Crystal record: InGa3N2As2 (Cmm2)

The starting structure is that of Ga3AlN4 (P-43m), with half of the N replaced by As and Al replaced by In in one ordered arrangement.

How was it computed?
PBEsol: plane-wave DFT (VASP), gave the structure
HSE06: hybrid DFT (VASP), at the PBEsol geometry
PET-OMAD-S: machine-learned potential, relaxed for itself
r2SCAN: meta-GGA DFT (VASP), relaxed for itself

Computing times, on virtual CPUs of a shared Intel Xeon server
Method | k-points | One run
PBEsol (VASP) | 7×7×7 | 4.6 min on 1 CPU
r2SCAN (VASP) | 7×7×7 | 3.7 min on 2 CPUs
OFR2 (VASP) | 7×7×7 | 2.6 min on 2 CPUs
HSE06 (VASP) | 6×6×6 | 25 min on 16 CPUs
HSE12s (VASP) | 6×6×6 | 22 min on 16 CPUs
PET-OMAD-S | n/a | under 1 s on 1 CPU
One run is the wall time to compute the 8-atom cell from scratch, at fixed geometry with those k-points, plus any analysis of its bands, orbitals and charges, which differs between methods. HSE06 (VASP) takes its exact exchange from every second k-point along each axis. HSE12s (VASP) takes its exact exchange from every second k-point along each axis.

HSE06 tends to make a metal's bands too wide and its moments too large, so a GGA is often nearer to measurement. The density of states is a broadened average over interpolated bands, and can be 20% or more from the value at the Fermi level itself.

Where are the atoms?
{"space_group": "Cmm2 (No. 35)", "abc_angstrom": [7.159, 7.445, 5.251], "angles": [90, 90, 90], "sites": [["N", "4e", 0, 0.266, 0.742], ["Ga", "2b", 0, 0.5, 0.9374], ["Ga", "4c", 0.25, 0.25, 0.5507], ["As", "4d", 0.2613, 0, 0.2673], ["In", "2a", 0, 0, 0.9428]]}

What is known of its stability?
At 0 K, PET-OMAD-S finds no imaginary vibration in a supercell of 64 atoms.

What does the calculation predict?
Property | PBEsol | HSE06 | PET-OMAD-S | r2SCAN
Formation energy (eV/atom) | −0.076 | n/a | −0.089 | −0.159
Volume per atom (Å³) | 17.49 | n/a | 17.54 | 17.62
Bulk modulus (GPa) | n/a | n/a | 96 | n/a
Density of states at E_F (states/eV per atom) | 0.17 | 0.10 | n/a | 0.12

It has no band gap in PBEsol. It has none in HSE06 or HSE12s either.